Relaxed structures: MgH2SeO5

In MgH2SeO5, one Se atom in 4 was replaced by S or Te. All runs used one cell of 36 atoms, in which the atoms and the lattice relaxed.

S substituting for Se in MgH2SeO5 (C2/c), 1 in 4, relaxed in PBE (VASP):
36
Lattice="6.9468 0 0.0164 -0.1028 -4.1036 -6.9499 -0.1028 4.1036 -6.9499" pbc="T T T"
O 1.242 -0.292 -12.836
H 6.679 0.411 -12.466
Se 2.454 0.678 -12.182
O 5.935 1.017 -12.16
H 5.185 0.421 -11.86
O 3.631 -0.298 -11.478
O 1.781 1.663 -11.034
Mg 3.258 -2.039 -10.388
Mg -0.122 2.017 -10.415
O 1.426 -1.48 -9.69
O 6.66 0.228 -9.339
H 4.949 -0.399 -9.001
O 4.213 -0.988 -8.677
S 0.74 -0.638 -8.685
O 0.74 3.062 -8.685
H 3.478 -0.399 -8.353
O 1.767 0.228 -8.015
O 0.053 -1.48 -7.681
O 3.513 2.457 -7.514
Mg 5.168 -2.039 -6.967
Mg 1.602 2.017 -6.956
O 3.261 -2.532 -6.434
O 6.646 1.663 -6.32
O 4.796 -0.298 -5.877
H 3.241 0.421 -5.495
Se 5.972 0.678 -5.172
O 2.492 1.017 -5.194
H 1.748 0.411 -4.888
O 0.238 -0.292 -4.535
O 5.269 1.572 -3.97
O 5.016 -1.646 -2.89
O 3.112 0.271 -2.402
H 1.59 -0.443 -2.041
Se 4.316 -0.695 -1.727
H 0.095 -0.443 -1.43
O 5.52 0.271 -1.053

Te substituting for Se in MgH2SeO5 (C2/c), 1 in 4, relaxed in PBE (VASP):
36
Lattice="7.0532 0 0.0271 -0.1149 -4.1973 -7.0135 -0.1149 4.1973 -7.0135" pbc="T T T"
O 1.238 -0.309 -12.962
H 6.657 0.459 -12.57
Se 2.415 0.655 -12.242
O 5.921 1.049 -12.243
H 5.191 0.444 -11.915
O 3.637 -0.295 -11.578
O 1.68 1.536 -11.038
O 1.488 -1.714 -10.067
O 6.45 0.363 -9.469
H 4.996 -0.443 -9.072
Te 0.738 -0.679 -8.764
O 0.738 3.143 -8.764
O 4.265 -1.058 -8.75
H 3.533 -0.443 -8.428
O 2.08 0.363 -8.031
O 3.581 2.631 -7.561
O -0.012 -1.714 -7.46
Mg 5.126 -2.11 -6.964
Mg 1.701 2.116 -6.989
O 6.849 1.536 -6.462
O 3.22 -2.54 -6.361
O 4.892 -0.295 -5.922
H 3.339 0.444 -5.585
Se 6.114 0.655 -5.258
O 2.608 1.049 -5.257
H 1.873 0.459 -4.93
O 0.238 -0.309 -4.565
O 5.425 1.657 -4.126
Mg 6.943 -2.081 -3.498
Mg 3.518 2.087 -3.523
O 5.063 -1.567 -2.926
O 3.181 0.326 -2.422
H 1.584 -0.453 -2.075
Se 4.38 -0.637 -1.736
H 0.122 -0.453 -1.425
O 5.578 0.326 -1.051
